Crystal record: U2SO3Cl4 (R3m)

This crystal was built from UO2F2 (R-3m) by replacing F by Cl, then replacing 25% of the O by S in an ordered pattern.

Structure relaxed by r2SCAN+D3(BJ) in our DFT code. Relaxed separately: the hybrid HSE06+D3(BJ) (our DFT code).

Computing times, on virtual CPUs of a shared AMD EPYC server
Method | k-points | One run
r2SCAN+D3(BJ) (our DFT code) | 6×6×6 | 2 min on 1 CPU
MGGAC (VASP) | 6×6×6 | not given
MS2 (VASP) | 6×6×6 | not given
HISS+SOC (our DFT code) | 3×3×3 | 5.8 min on 4 CPUs
HSE06+D3(BJ) (our DFT code) | 3×3×3 | 2.7 min on 1 CPU
One run is the wall time to compute the 10-atom cell from scratch, at fixed geometry with those k-points, plus any analysis of its bands, orbitals and charges, which differs between methods. Semilocal runs correct the energies, forces and stresses of HISS+SOC (our DFT code) and HSE06+D3(BJ) (our DFT code) for a coarse k-mesh, and a single run's time leaves them out.

The formation energy's elemental references include the S8 molecule. Spin-orbit coupling is strong in a 5f shell, and a method leaves it out unless its name or settings say otherwise. Spin-orbit coupling splits 5f bands by about 1 eV, so the gaps, masses and densities of states of a method without it are rough. HSE06+D3(BJ) (our DFT code): In tests on layered crystals, this functional made a layer's own lattice about 1% too small, and put the layers about 3% too close. The HSE06+D3(BJ) k-mesh is coarse, which can put its gap about 0.05 eV off.

The crystal is trigonal (R3m). Its primitive cell in fractional coordinates:
a, b, c = 4.959, 4.959, 10.599 Å; α, β, γ = 90°, 103.53°, 120°
S 0.8707 0.4354 0.3061
O 0.8731 0.9365 0.8096
O 0.1007 0.0504 0.1511
O 0.133 0.5665 0.6995
Cl 0.621 0.3105 0.9316
Cl 0.6592 0.8296 0.4889
Cl 0.3805 0.1903 0.5708
Cl 0.3562 0.6781 0.0342
U 0.987 0.9935 0.9805
U 0.0184 0.5092 0.5276

Band gap (eV): r2SCAN+D3(BJ) gives 1.48, HSE06+D3(BJ) gives 3.11
Formation energy (eV/atom): r2SCAN+D3(BJ) gives −2.231
Volume per atom (Å³): r2SCAN+D3(BJ) gives 21.74, HSE06+D3(BJ) gives 21.10
Bulk modulus (GPa): HSE06+D3(BJ) gives 27

In r2SCAN+D3(BJ) the gap is direct in this ordered cell; the valence edge is mainly S p and Cl p; the conduction edge is mainly U f. The machine-learned potential MACE-MPA-0+D3(BJ) disagrees on the volume per atom, giving 24.29 Å³.

At 0 K, rVV10 in our DFT code finds no imaginary vibration at the zone centre, though the machine-learned potential MACE-MPA-0+D3(BJ) finds a vibration that is very soft or unstable.